Relaxed structures: SiO2

In SiO2, one O atom in 18 was replaced by H, N or F. All runs used one cell of 27 atoms, in which the atoms and the lattice relaxed.

H substituting for O in SiO2 (P3221), 1 in 18, spin-polarized, relaxed in r2SCAN:
27
Lattice="-2.4606 -4.384 5.3828 4.9798 0.1923 5.5645 -2.2927 4.4771 5.5374" pbc="T T T"
Si 2.271 0.053 3.557
O 1.28 1.116 4.259
O -1.552 -0.571 4.894
Si -1.046 -1.876 5.686
O -2.085 2.607 6.015
O 0.314 -1.47 6.448
O 0.393 1.954 6.593
O -2.14 -2.384 6.766
Si -1.057 2.262 7.224
Si 1.396 -2.141 7.438
O 0.852 -3.56 7.975
O 3.385 0.71 8.033
O -1.551 0.963 8.036
O -0.932 3.512 8.239
H -3.498 -0.503 8.642
O 1.643 -1.124 8.666
Si 2.487 0.122 9.249
Si -2.405 0.287 9.23
O 1.522 1.266 9.865
O -1.431 -0.674 10.094
O -3.04 1.416 10.181
O 0.842 3.759 10.22
Si -1.071 -2.1 10.751
Si 1.438 2.461 10.958
O 0.445 -2.073 11.309
O 0.473 2.03 12.179
Si 1.257 -2.237 12.712

H substituting for O in SiO2 (P3221), 1 in 18, spin-polarized, relaxed in PBEsol:
27
Lattice="-2.5317 -4.4421 5.3871 4.9886 0.1884 5.502 -2.3274 4.4672 5.4998" pbc="T T T"
Si 2.304 0.095 3.553
O 1.324 1.198 4.226
O -1.701 -0.66 4.901
Si -1.171 -2.011 5.615
O -2.12 2.583 6.008
O 0.259 -1.658 6.287
O 0.384 1.955 6.57
O -2.196 -2.537 6.763
Si -1.068 2.273 7.211
Si 1.342 -2.204 7.363
O 0.86 -3.622 7.977
O 3.364 0.646 7.974
O -1.517 0.974 8.058
O -0.956 3.554 8.197
H -3.421 -0.691 8.423
O 1.489 -1.098 8.542
Si -2.465 0.228 9.142
Si 2.4 0.09 9.168
O 1.47 1.278 9.772
O -3.328 1.3 9.996
O -1.521 -0.651 10.135
O 0.802 3.78 10.208
Si -1.134 -2.095 10.758
Si 1.397 2.448 10.902
O 0.378 -2.035 11.343
O 0.434 1.986 12.126
Si 1.217 -2.327 12.724

N substituting for O in SiO2 (P3221), 1 in 18, spin-polarized, relaxed in r2SCAN:
27
Lattice="-2.4685 -4.2874 5.4106 4.9057 0.0365 5.4253 -2.4414 4.3137 5.4439" pbc="T T T"
Si 2.292 0.018 3.601
O 1.34 1.155 4.243
O -1.684 -0.577 4.84
O 3.191 -0.619 4.782
Si -1.141 -1.968 5.449
O 0.306 -1.713 6.111
O -2.14 2.523 6.05
O -2.148 -2.543 6.576
O 0.319 1.791 6.598
Si -1.142 2.051 7.229
Si 1.317 -2.239 7.255
O 0.784 -3.623 7.886
O 3.268 0.635 7.899
O -1.659 0.675 7.89
N -3.682 -1.103 8.417
O 1.407 -1.127 8.424
O -1.071 3.198 8.365
Si -2.616 0.071 9.046
Si 2.311 0.044 9.065
O 1.354 1.189 9.681
O -3.469 1.274 9.694
O -1.709 -0.631 10.189
Si -1.171 -2.015 10.82
Si 1.303 2.314 10.844
O 0.306 -1.792 11.433
O 0.321 1.809 12.03
Si 1.287 -2.268 12.631
